Relaxed structures: SnGeSi4N8

A uniaxial stress strained SnGeSi4N8 along [100]. Positive strain is tensile. Indices refer to the conventional cell of the ordered crystal (Pm). The atoms and the rest of the lattice relaxed, so that the only stress is the imposed one.

SnGeSi4N8 (Pm), -2.4% uniaxial strain along [100], relaxed in PBE (VASP):
{"group": "Pm", "cell": {"a": 7.696, "b": 3.043, "c": 7.972, "beta": 118.38}, "sites": [["Ge", "1a", 0.8244, 0, 0.5922], ["N", "1a", 0.0612, 0, 0.3725], ["N", "1a", 0.3013, 0, 0.9753], ["N", "1a", 0.6363, 0, 0.6732], ["N", "1a", 0.6492, 0, 0.3326], ["N", "1b", 0.3168, 0.5, 0.2936], ["N", "1b", 0.3342, 0.5, 0.6784], ["N", "1b", 0.7237, 0.5, 0.9901], ["N", "1b", 0.9779, 0.5, 0.6862], ["Si", "1a", 0.3923, 0, 0.2298], ["Si", "1b", 0.1899, 0.5, 0.4294], ["Si", "1b", 0.2342, 0.5, 0.8347], ["Si", "1b", 0.5836, 0.5, 0.7496], ["Sn", "1a", 0.7748, 0, 0.1624]]}

SnGeSi4N8 (Pm), -1.2% uniaxial strain along [100], relaxed in PBE (VASP):
{"group": "Pm", "cell": {"a": 7.791, "b": 3.04, "c": 7.968, "beta": 118.82}, "sites": [["Ge", "1a", 0.8244, 0, 0.5962], ["N", "1a", 0.0619, 0, 0.3674], ["N", "1a", 0.3029, 0, 0.9746], ["N", "1a", 0.637, 0, 0.6753], ["N", "1a", 0.6498, 0, 0.335], ["N", "1b", 0.3193, 0.5, 0.2938], ["N", "1b", 0.3333, 0.5, 0.676], ["N", "1b", 0.7177, 0.5, 0.9913], ["N", "1b", 0.9789, 0.5, 0.6869], ["Si", "1a", 0.3946, 0, 0.2303], ["Si", "1b", 0.1899, 0.5, 0.4255], ["Si", "1b", 0.235, 0.5, 0.8332], ["Si", "1b", 0.5814, 0.5, 0.7496], ["Sn", "1a", 0.7738, 0, 0.165]]}

SnGeSi4N8 (Pm), +1.2% uniaxial strain along [100], relaxed in PBE (VASP):
{"group": "Pm", "cell": {"a": 7.959, "b": 3.034, "c": 7.98, "beta": 119.7}, "sites": [["Ge", "1a", 0.6039, 0, 0.8246], ["N", "1a", 0.3395, 0, 0.651], ["N", "1a", 0.3562, 0, 0.063], ["N", "1a", 0.6802, 0, 0.639], ["N", "1a", 0.9728, 0, 0.3052], ["N", "1b", 0.2941, 0.5, 0.3242], ["N", "1b", 0.6713, 0.5, 0.3317], ["N", "1b", 0.6881, 0.5, 0.9807], ["N", "1b", 0.9941, 0.5, 0.7049], ["Si", "1a", 0.231, 0, 0.3989], ["Si", "1b", 0.4176, 0.5, 0.1901], ["Si", "1b", 0.75, 0.5, 0.5775], ["Si", "1b", 0.8303, 0.5, 0.2363], ["Sn", "1a", 0.1708, 0, 0.7729]]}

SnGeSi4N8 (Pm), +2.4% uniaxial strain along [100], relaxed in PBE (VASP):
{"group": "Pm", "cell": {"a": 7.953, "b": 3.031, "c": 7.995, "beta": 119.16}, "sites": [["Ge", "1a", 0.2172, 0, 0.8248], ["N", "1a", 0.3098, 0, 0.6516], ["N", "1a", 0.3343, 0, 0.306], ["N", "1a", 0.7134, 0, 0.0635], ["N", "1a", 0.9571, 0, 0.6403], ["N", "1b", 0.0323, 0.5, 0.3265], ["N", "1b", 0.2928, 0.5, 0.9814], ["N", "1b", 0.662, 0.5, 0.3309], ["N", "1b", 0.7022, 0.5, 0.6979], ["Si", "1a", 0.1696, 0, 0.4009], ["Si", "1b", 0.4081, 0.5, 0.2369], ["Si", "1b", 0.7768, 0.5, 0.1904], ["Si", "1b", 0.8254, 0.5, 0.5759], ["Sn", "1a", 0.599, 0, 0.773]]}

SnGeSi4N8 (Pm), +2.4% uniaxial strain along [100], other dimensions held, relaxed in PBE (VASP):
{"group": "Pm", "cell": {"a": 8.01, "b": 3.037, "c": 8.062, "beta": 119.68}, "sites": [["Ge", "1a", 0.2186, 0, 0.8237], ["N", "1a", 0.3107, 0, 0.6513], ["N", "1a", 0.333, 0, 0.3044], ["N", "1a", 0.7121, 0, 0.0643], ["N", "1a", 0.957, 0, 0.6414], ["N", "1b", 0.0323, 0.5, 0.3266], ["N", "1b", 0.2938, 0.5, 0.9805], ["N", "1b", 0.6618, 0.5, 0.3314], ["N", "1b", 0.7016, 0.5, 0.6974], ["Si", "1a", 0.1701, 0, 0.4003], ["Si", "1b", 0.4074, 0.5, 0.2358], ["Si", "1b", 0.776, 0.5, 0.1917], ["Si", "1b", 0.825, 0.5, 0.577], ["Sn", "1a", 0.6005, 0, 0.7742]]}
